Relaxed structures: TlInP2S7

One point defect at a time was put into TlInP2S7: S vacancy (site 2 of 4); S interstitial; In interstitial. The perfect cell has 33 atoms. Its lattice was held, and the atoms relaxed.

A neutral S vacancy (site 2 of 4) in TlInP2S7 (C2), 33-atom cell, relaxed in PBE:
32
Lattice="-7.7359 0 -6.5454 0 -10.1693 0 -5.6249 5.0846 6.8495" pbc="T T T"
In -7.728 -4.951 -6.503
S -6.613 -3.088 -4.921
Tl -8.26 -0.681 -3.064
S -7.13 -5.277 -1.766
S -2.704 -0.204 -1.76
S -11.611 -0.237 -1.58
S -5.71 -8.253 -1.407
S -10.067 -3.107 -1.361
S -1.643 -6.862 -1.072
S -6.02 -1.772 -1.027
S -10.604 3.207 -0.871
P -6.184 -6.531 -0.456
P -1.735 -1.453 -0.497
P -10.618 -1.434 -0.26
In -9.014 -5.055 -0.016
S -4.464 -5.326 0.061
S -8.857 -0.333 0.202
In -4.577 0.072 0.165
P -2.783 -6.587 0.589
P -7.298 -1.882 0.62
P -11.681 3.616 0.824
S -7.33 -6.66 1.248
S -2.813 -1.815 1.166
S -11.742 -1.731 1.401
S -3.396 1.948 1.665
S -1.816 -5.343 1.888
S -10.636 -5.262 2.021
S -6.228 -0.785 2.06
Tl -5.01 -5.789 3.512
Tl -8.904 0.118 3.666
S -6.694 1.987 5.285
S -5.629 4.854 6.844

A neutral S interstitial in TlInP2S7 (C2), 33-atom cell, relaxed in PBE:
34
Lattice="-7.7359 0 -6.5454 0 -10.1693 0 -5.6249 5.0846 6.8495" pbc="T T T"
S -6.469 -3.32 -5.132
Tl -7.888 -1.017 -3.216
S -2.663 -0.483 -1.973
S -7.057 -5.116 -1.784
S -5.539 -8.005 -1.452
S -10.164 -3.263 -1.523
S -10.311 3.136 -0.959
P -1.589 -1.741 -0.865
S -1.844 -7.15 -0.68
S -5.92 -1.612 -0.72
P -6.095 -6.285 -0.436
P -10.733 -1.632 -0.413
S -9.048 -0.308 -0.116
In -0.086 -5.152 0.017
S -4.403 -5.043 0.005
In -8.976 -4.934 0.056
In -4.738 0.558 0.347
P -11.533 3.401 0.621
P -7.346 -1.349 0.724
P -2.921 -6.408 0.865
S -2.521 -2.195 0.988
S -7.24 -6.592 1.217
S -11.705 -1.963 1.334
S -7.981 -3.02 1.714
S -2.809 -0.283 1.66
S -10.725 4.737 1.948
S -1.723 -5.231 2.018
S -3.983 -7.622 2.086
S -6.673 0.02 2.068
Tl -5.513 -4.81 3.246
Tl -9.59 -0.544 3.474
S -4.101 -0.458 4.9
S -6.833 1.568 5.098
S -5.527 4.556 6.515

A neutral In interstitial in TlInP2S7 (C2), 33-atom cell, relaxed in PBE:
34
Lattice="-7.7359 0 -6.5454 0 -10.1693 0 -5.6249 5.0846 6.8495" pbc="T T T"
S -6.707 -3.044 -4.935
Tl -3.868 -6.142 -3.273
In -3.868 -2.552 -3.273
Tl -8.284 -0.671 -3.075
S -7.131 -5.404 -1.786
S -2.689 -0.215 -1.81
S -11.571 -0.165 -1.576
S -5.561 -8.256 -1.504
S -10.016 -3.057 -1.469
S -1.624 -6.922 -1.007
S -6.109 -1.844 -0.929
S -10.597 3.289 -0.839
P -6.157 -6.601 -0.463
P -1.662 -1.439 -0.504
P -10.608 -1.466 -0.336
In 0 -4.949 0
S 0 -0.15 0
S -4.462 -5.348 0.055
In -8.889 -4.9 0.101
S -8.899 -0.263 0.249
In -4.472 0.185 0.203
P -2.752 -6.551 0.64
P -7.204 -1.517 0.767
P -11.699 3.646 0.808
S -2.764 -1.796 1.143
S -7.251 -6.928 1.233
S -11.737 -1.838 1.311
S -3.345 -8.142 1.773
S -7.8 -3.172 1.808
S -1.79 -5.25 1.88
S -6.23 -0.319 2.091
S -10.672 4.869 2.114
Tl -5.077 -5.756 3.379
S -6.654 2.041 5.24
